Relaxed structures: BaMnSb2

Hydrostatic pressure was applied to BaMnSb2. The atoms and the lattice relaxed at each pressure.

BaMnSb2 (I4/mmm), spin-polarized, unstable to distortion according to a learned potential, relaxed in WC (SIESTA):
{"group": "I4/mmm", "cell": {"a": 4.414, "c": 23.844}, "sites": [["Ba", "4e", 0, 0, 0.1155], ["Mn", "4d", 0, 0.5, 0.25], ["Sb", "4c", 0, 0.5, 0], ["Sb", "4e", 0, 0, 0.3158]]}

BaMnSb2 (I4/mmm), at 1 GPa, spin-polarized, relaxed in PBEsol (Quantum ESPRESSO):
{"group": "I4/mmm", "cell": {"a": 4.354, "c": 23.819}, "sites": [["Ba", "4e", 0, 0, 0.115], ["Mn", "4d", 0, 0.5, 0.25], ["Sb", "4c", 0, 0.5, 0], ["Sb", "4e", 0, 0, 0.3153]]}

BaMnSb2 (I4/mmm), at 1 GPa, spin-polarized, relaxed in WC (SIESTA):
{"group": "I4/mmm", "cell": {"a": 4.388, "c": 23.598}, "sites": [["Ba", "4e", 0, 0, 0.1159], ["Mn", "4d", 0, 0.5, 0.25], ["Sb", "4c", 0, 0.5, 0], ["Sb", "4e", 0, 0, 0.3165]]}

BaMnSb2 (I4/mmm), at 2 GPa, spin-polarized, relaxed in PBEsol (Quantum ESPRESSO):
{"group": "I4/mmm", "cell": {"a": 4.33, "c": 23.601}, "sites": [["Ba", "4e", 0, 0, 0.1153], ["Mn", "4d", 0, 0.5, 0.25], ["Sb", "4c", 0, 0.5, 0], ["Sb", "4e", 0, 0, 0.3159]]}

BaMnSb2 (I4/mmm), at 2 GPa, spin-polarized, relaxed in WC (SIESTA):
{"group": "I4/mmm", "cell": {"a": 4.366, "c": 23.384}, "sites": [["Ba", "4e", 0, 0, 0.1161], ["Mn", "4d", 0, 0.5, 0.25], ["Sb", "4c", 0, 0.5, 0], ["Sb", "4e", 0, 0, 0.3171]]}

BaMnSb2 (I4/mmm), at 3 GPa, spin-polarized, relaxed in PBEsol (Quantum ESPRESSO):
{"group": "I4/mmm", "cell": {"a": 4.308, "c": 23.4}, "sites": [["Ba", "4e", 0, 0, 0.1155], ["Mn", "4d", 0, 0.5, 0.25], ["Sb", "4c", 0, 0.5, 0], ["Sb", "4e", 0, 0, 0.3164]]}

BaMnSb2 (I4/mmm), at 3 GPa, spin-polarized, relaxed in WC (SIESTA):
{"group": "I4/mmm", "cell": {"a": 4.347, "c": 23.171}, "sites": [["Ba", "4e", 0, 0, 0.1162], ["Mn", "4d", 0, 0.5, 0.25], ["Sb", "4c", 0, 0.5, 0], ["Sb", "4e", 0, 0, 0.3175]]}

BaMnSb2 (I4/mmm), at 4 GPa, spin-polarized, relaxed in PBEsol (Quantum ESPRESSO):
{"group": "I4/mmm", "cell": {"a": 4.288, "c": 23.202}, "sites": [["Ba", "4e", 0, 0, 0.1158], ["Mn", "4d", 0, 0.5, 0.25], ["Sb", "4c", 0, 0.5, 0], ["Sb", "4e", 0, 0, 0.3168]]}

BaMnSb2 (I4/mmm), at 4 GPa, spin-polarized, relaxed in WC (SIESTA):
{"group": "I4/mmm", "cell": {"a": 4.325, "c": 23.004}, "sites": [["Ba", "4e", 0, 0, 0.1164], ["Mn", "4d", 0, 0.5, 0.25], ["Sb", "4c", 0, 0.5, 0], ["Sb", "4e", 0, 0, 0.318]]}
